Computed properties of Pt7Co4 (P-1)

Pt7Co4 was derived from Pt7Ni4 (P-1) by replacing Ni by Co.

Method
VASP relaxed the cell in r2SCAN, with PBE PAW potentials (Co, Pt), a 500 eV cutoff, Gaussian smearing of 0.1 eV. A copy was also relaxed with PBEsol (VASP) and the machine-learned potential PET-OMat-S.

Computing times, on virtual CPUs of a shared Intel Xeon server
Method | k-points | One run
r2SCAN (VASP) | 7×7×4 | not given
r2SCAN (GPAW) | 7×7×4 | 43 min on 8 CPUs
PBEsol (VASP) | 7×7×4 | not given
TM (VASP) | 7×7×4 | not given
PET-OMat-S | n/a | under 1 s on 1 CPU
PBEsol+DMFT (w2dynamics) | 8×8×6 | not given
One run is the wall time to compute the 11-atom cell from scratch, at fixed geometry with those k-points, plus any analysis of its bands, orbitals and charges, which differs between methods. DMFT's k-points and times are for primitive cells, which can have fewer atoms, and one run covers its bands and all the iterations of its loop.

r2SCAN tends to overstate a metal's moments. Bulk Pt7Co4 was computed with parallel spins. At its relaxed geometry under PBEsol, one antiparallel start ends about 170 meV per magnetic atom higher, and no other order was tried.

Properties
Property | r2SCAN | PBEsol | PET-OMat-S
Formation energy (eV/atom) | −0.110 | −0.044 | −0.062
Spin moment per atom (μB) | 0.97 | 0.90 | n/a
Volume per atom (Å³) | 14.06 | 13.59 | 14.13
Bulk modulus (GPa) | n/a | n/a | 200

It has no band gap in r2SCAN, and the states at the Fermi level are mainly Pt d and Co d. The force field EAM disagrees on the bulk modulus, giving 264 GPa. Dynamical mean-field theory (PBEsol+DMFT in w2dynamics; U = 7.3 eV and J = 0.88 eV on Co d) describes the paramagnet at 600 K. Such results depend on U and J. The paramagnet is a metal whose quasiparticles are damped, so its mass enhancement is rough. It has a mass enhancement of 3.7 and unscreened d moments of up to 1.6 μB.

Stability
At 0 K, PET-OMat-S finds no imaginary vibration in a supercell of 44 atoms.

Structure
The crystal is triclinic (P-1). Its primitive cell in extended XYZ format, in Å:
11
Lattice="0.0154 -4.6808 -0.0234 0.4912 0.773 4.5897 -7.2022 -0.0079 0.0461" pbc="T T T"
Co -1.052 -0.031 2.496
Co -5.643 -3.885 2.117
Co -2.586 -0.791 0.449
Co -4.109 -3.125 4.163
Pt 0 0 0
Pt -3.565 -0.753 2.974
Pt -3.13 -3.163 1.639
Pt -5.119 -1.508 0.849
Pt -1.577 -2.408 3.763
Pt -6.158 -1.565 3.343
Pt -0.538 -2.351 1.269